Relaxed structures: GeO2

Films of GeO2 with (001) faces were cut to different thicknesses. Each has the bulk's composition, and bare surfaces. The in-plane lattice was held at the bulk's, and all atoms relaxed.

The (001) surface of GeO2 (P43212), 5.5 Å film, relaxed in PBE (GPAW):
9
Lattice="5.0784 0 0 0 5.0784 0 0 0 17.3174" pbc="T T F"
O 1.412 4.463 6.032
Ge 0.85 0.61 7.005
O 4.236 1.149 7.17
O 1.646 1.495 8.345
Ge 3.398 1.68 8.659
O 3.584 3.433 8.973
O 3.929 0.842 10.147
Ge 4.469 4.229 10.313
O 0.615 3.667 11.285

The (001) surface of GeO2 (P43212), 7.3 Å film, relaxed in PBE (GPAW):
12
Lattice="5.0784 0 0 0 5.0784 0 0 0 19.1423" pbc="T T F"
O 1.493 4.38 6.13
Ge 0.917 0.549 7.063
O 4.305 1.105 7.183
O 1.712 1.537 8.328
Ge 3.467 1.695 8.64
O 3.736 3.431 8.958
O 3.882 0.891 10.184
Ge 4.15 4.234 10.503
O 0.827 4.076 10.814
O 3.313 3.644 11.959
Ge 1.622 3.089 12.079
O 1.046 1.84 13.013

The (001) surface of GeO2 (P43212), 9.1 Å film, relaxed in PBE (GPAW):
15
Lattice="5.0784 0 0 0 5.0784 0 0 0 20.9672" pbc="T T F"
O 1.479 4.311 6.124
Ge 0.913 0.487 7.056
O 4.306 1.058 7.174
O 1.714 1.455 8.331
Ge 3.466 1.629 8.637
O 3.717 3.369 8.957
O 3.933 0.83 10.166
Ge 4.167 4.167 10.484
O 0.83 3.933 10.801
O 3.369 3.717 12.01
Ge 1.629 3.466 12.33
O 1.455 1.714 12.636
O 1.058 4.306 13.793
Ge 0.487 0.913 13.911
O 4.311 1.479 14.843
